Relaxed structures: Si2GeC3

The Ge and Si atoms of Si2GeC3 were arranged in different patterns on the sites that they share. All patterns used one cell of 24 atoms with 12 of these sites, and the atoms and the lattice relaxed.

Si2GeC3 (Cm), Cm order with 50% unlike pairs, relaxed in r2SCAN (VASP):
{"group": "Cm", "cell": {"a": 31.173, "b": 3.129, "c": 5.416, "beta": 100.0}, "sites": [["C", "2a", 0.0191, 0, 0.3617], ["C", "2a", 0.0225, 0.5, 0.8453], ["C", "2a", 0.1049, 0.5, 0.2627], ["C", "2a", 0.1052, 0, 0.781], ["C", "2a", 0.1854, 0, 0.1871], ["C", "2a", 0.1869, 0.5, 0.6862], ["C", "2a", 0.2692, 0, 0.9266], ["C", "2a", 0.2724, 0.5, 0.4497], ["C", "2a", 0.3547, 0, 0.6774], ["C", "2a", 0.3553, 0.5, 0.1989], ["C", "2a", 0.4348, 0.5, 0.9336], ["C", "2a", 0.4374, 0, 0.4379], ["Ge", "2a", 0.0833, 0, 0.4177], ["Ge", "2a", 0.2498, 0, 0.2526], ["Ge", "2a", 0.3336, 0, 0.9993], ["Ge", "2a", 0.4996, 0.5, 0.9969], ["Si", "2a", 0.0842, 0.5, 0.9164], ["Si", "2a", 0.166, 0.5, 0.3327], ["Si", "2a", 0.1666, 0, 0.834], ["Si", "2a", 0.2493, 0.5, 0.7478], ["Si", "2a", 0.3339, 0.5, 0.5015], ["Si", "2a", 0.4159, 0, 0.7464], ["Si", "2a", 0.4167, 0.5, 0.2523], ["Si", "2a", 0.4994, 0, 0.5007]]}

Si2GeC3 (Cm), Cm order with 50% unlike pairs, relaxed in PBEsol (GPAW):
{"group": "Cm", "cell": {"a": 31.23, "b": 3.136, "c": 5.426, "beta": 100.0}, "sites": [["C", "2a", 0.0191, 0, 0.3617], ["C", "2a", 0.0226, 0.5, 0.8451], ["C", "2a", 0.1049, 0.5, 0.2627], ["C", "2a", 0.1052, 0, 0.7814], ["C", "2a", 0.1854, 0, 0.1873], ["C", "2a", 0.1869, 0.5, 0.6864], ["C", "2a", 0.2692, 0, 0.9264], ["C", "2a", 0.2725, 0.5, 0.4501], ["C", "2a", 0.3547, 0, 0.677], ["C", "2a", 0.3553, 0.5, 0.1989], ["C", "2a", 0.4348, 0.5, 0.9334], ["C", "2a", 0.4374, 0, 0.4376], ["Ge", "2a", 0.0833, 0, 0.418], ["Ge", "2a", 0.2498, 0, 0.2528], ["Ge", "2a", 0.3336, 0, 0.999], ["Ge", "2a", 0.4996, 0.5, 0.9966], ["Si", "2a", 0.0842, 0.5, 0.9165], ["Si", "2a", 0.1661, 0.5, 0.333], ["Si", "2a", 0.1667, 0, 0.8342], ["Si", "2a", 0.2492, 0.5, 0.7479], ["Si", "2a", 0.3339, 0.5, 0.5014], ["Si", "2a", 0.4159, 0, 0.7461], ["Si", "2a", 0.4168, 0.5, 0.2522], ["Si", "2a", 0.4994, 0, 0.5006]]}

Si2GeC3 (Cm), Cm order with 36% unlike pairs, relaxed in r2SCAN (VASP):
{"group": "Cm", "cell": {"a": 31.184, "b": 3.129, "c": 5.417, "beta": 100.0}, "sites": [["C", "2a", 0.0209, 0, 0.3662], ["C", "2a", 0.0221, 0.5, 0.8471], ["C", "2a", 0.1022, 0.5, 0.272], ["C", "2a", 0.1034, 0, 0.7711], ["C", "2a", 0.1829, 0, 0.1856], ["C", "2a", 0.1855, 0.5, 0.6874], ["C", "2a", 0.2683, 0, 0.9272], ["C", "2a", 0.2691, 0.5, 0.4473], ["C", "2a", 0.3558, 0.5, 0.1913], ["C", "2a", 0.356, 0, 0.6901], ["C", "2a", 0.4356, 0.5, 0.9371], ["C", "2a", 0.4377, 0, 0.4394], ["Ge", "2a", 0.0001, 0, 0.0011], ["Ge", "2a", 0.2474, 0, 0.2503], ["Ge", "2a", 0.3331, 0, 0.0001], ["Ge", "2a", 0.3333, 0.5, 0.5026], ["Si", "2a", 0.0823, 0, 0.4196], ["Si", "2a", 0.0832, 0.5, 0.9167], ["Si", "2a", 0.1639, 0.5, 0.3341], ["Si", "2a", 0.1648, 0, 0.8324], ["Si", "2a", 0.2477, 0.5, 0.7489], ["Si", "2a", 0.4168, 0, 0.7508], ["Si", "2a", 0.4171, 0.5, 0.253], ["Si", "2a", 0.5, 0, 0.5025]]}

Si2GeC3 (Cm), Cm order with 36% unlike pairs, relaxed in PBEsol (GPAW):
{"group": "Cm", "cell": {"a": 31.242, "b": 3.136, "c": 5.429, "beta": 100.0}, "sites": [["C", "2a", 0.0209, 0, 0.3663], ["C", "2a", 0.0221, 0.5, 0.8468], ["C", "2a", 0.1022, 0.5, 0.272], ["C", "2a", 0.1034, 0, 0.771], ["C", "2a", 0.1829, 0, 0.1856], ["C", "2a", 0.1855, 0.5, 0.6874], ["C", "2a", 0.2683, 0, 0.9271], ["C", "2a", 0.2691, 0.5, 0.4476], ["C", "2a", 0.3558, 0.5, 0.1915], ["C", "2a", 0.3561, 0, 0.6903], ["C", "2a", 0.4356, 0.5, 0.9371], ["C", "2a", 0.4378, 0, 0.4393], ["Ge", "2a", 0.0001, 0, 0.0011], ["Ge", "2a", 0.2474, 0, 0.2503], ["Ge", "2a", 0.3331, 0, 0.0002], ["Ge", "2a", 0.3332, 0.5, 0.5028], ["Si", "2a", 0.0823, 0, 0.4195], ["Si", "2a", 0.0832, 0.5, 0.9167], ["Si", "2a", 0.1639, 0.5, 0.3342], ["Si", "2a", 0.1648, 0, 0.8323], ["Si", "2a", 0.2477, 0.5, 0.749], ["Si", "2a", 0.4169, 0, 0.7508], ["Si", "2a", 0.4171, 0.5, 0.2531], ["Si", "2a", 0.5, 0, 0.5023]]}

Si2GeC3 (Cm), Cm order with 33% unlike pairs, relaxed in r2SCAN (VASP):
{"group": "Cm", "cell": {"a": 31.201, "b": 3.128, "c": 5.415, "beta": 99.98}, "sites": [["C", "2a", 0.0172, 0, 0.3619], ["C", "2a", 0.0206, 0.5, 0.8453], ["C", "2a", 0.1026, 0, 0.7812], ["C", "2a", 0.1027, 0.5, 0.2618], ["C", "2a", 0.1896, 0.5, 0.6916], ["C", "2a", 0.1901, 0, 0.1925], ["C", "2a", 0.2713, 0.5, 0.4399], ["C", "2a", 0.2713, 0, 0.94], ["C", "2a", 0.3527, 0, 0.6871], ["C", "2a", 0.3531, 0.5, 0.1889], ["C", "2a", 0.4332, 0.5, 0.9339], ["C", "2a", 0.4353, 0, 0.438], ["Ge", "2a", 0.0814, 0, 0.4179], ["Ge", "2a", 0.1671, 0, 0.8372], ["Ge", "2a", 0.1671, 0.5, 0.3346], ["Ge", "2a", 0.4978, 0.5, 0.997], ["Si", "2a", 0.0821, 0.5, 0.9164], ["Si", "2a", 0.2511, 0.5, 0.753], ["Si", "2a", 0.2512, 0, 0.2534], ["Si", "2a", 0.3327, 0.5, 0.5011], ["Si", "2a", 0.3329, 0, 0.0015], ["Si", "2a", 0.4141, 0, 0.748], ["Si", "2a", 0.4148, 0.5, 0.251], ["Si", "2a", 0.4974, 0, 0.5008]]}

Si2GeC3 (Cm), Cm order with 33% unlike pairs, relaxed in PBEsol (GPAW):
{"group": "Cm", "cell": {"a": 31.26, "b": 3.135, "c": 5.427, "beta": 99.98}, "sites": [["C", "2a", 0.0171, 0, 0.3619], ["C", "2a", 0.0206, 0.5, 0.845], ["C", "2a", 0.1026, 0, 0.7814], ["C", "2a", 0.1027, 0.5, 0.2617], ["C", "2a", 0.1897, 0.5, 0.6918], ["C", "2a", 0.1902, 0, 0.1928], ["C", "2a", 0.2713, 0.5, 0.44], ["C", "2a", 0.2714, 0, 0.94], ["C", "2a", 0.3527, 0, 0.687], ["C", "2a", 0.3531, 0.5, 0.1889], ["C", "2a", 0.4332, 0.5, 0.9337], ["C", "2a", 0.4352, 0, 0.4378], ["Ge", "2a", 0.0813, 0, 0.4179], ["Ge", "2a", 0.1671, 0, 0.8374], ["Ge", "2a", 0.1671, 0.5, 0.3348], ["Ge", "2a", 0.4977, 0.5, 0.9968], ["Si", "2a", 0.082, 0.5, 0.9162], ["Si", "2a", 0.2511, 0.5, 0.7532], ["Si", "2a", 0.2513, 0, 0.2536], ["Si", "2a", 0.3327, 0.5, 0.5011], ["Si", "2a", 0.333, 0, 0.0016], ["Si", "2a", 0.414, 0, 0.7479], ["Si", "2a", 0.4148, 0.5, 0.251], ["Si", "2a", 0.4973, 0, 0.5006]]}

Si2GeC3 (Cm), relaxed in r2SCAN (VASP):
{"group": "Cm", "cell": {"a": 5.416, "b": 3.128, "c": 15.372, "beta": 90.0}, "sites": [["C", "2a", 0.1648, 0.5, 0.9674], ["C", "2a", 0.1648, 0.5, 0.2934], ["C", "2a", 0.3314, 0, 0.4565], ["C", "2a", 0.3314, 0, 0.793], ["C", "2a", 0.4981, 0.5, 0.6194], ["C", "2a", 0.4982, 0.5, 0.1305], ["Ge", "2a", 0.1648, 0.5, 0.8378], ["Ge", "2a", 0.3315, 0, 0.6648], ["Si", "2a", 0.1648, 0.5, 0.1705], ["Si", "2a", 0.3314, 0, 0.3336], ["Si", "2a", 0.4981, 0.5, 0.4968], ["Si", "2a", 0.4982, 0.5, 0.0071]]}

Si2GeC3 (Cm), relaxed in PBEsol (GPAW):
{"group": "Cm", "cell": {"a": 5.428, "b": 3.135, "c": 15.401, "beta": 90.0}, "sites": [["C", "2a", 0.1648, 0.5, 0.9675], ["C", "2a", 0.1649, 0.5, 0.2935], ["C", "2a", 0.3314, 0, 0.793], ["C", "2a", 0.3315, 0, 0.4565], ["C", "2a", 0.498, 0.5, 0.6191], ["C", "2a", 0.4983, 0.5, 0.1306], ["Ge", "2a", 0.1648, 0.5, 0.838], ["Ge", "2a", 0.3313, 0, 0.6648], ["Si", "2a", 0.1649, 0.5, 0.1705], ["Si", "2a", 0.3315, 0, 0.3335], ["Si", "2a", 0.4981, 0.5, 0.4966], ["Si", "2a", 0.4982, 0.5, 0.0072]]}
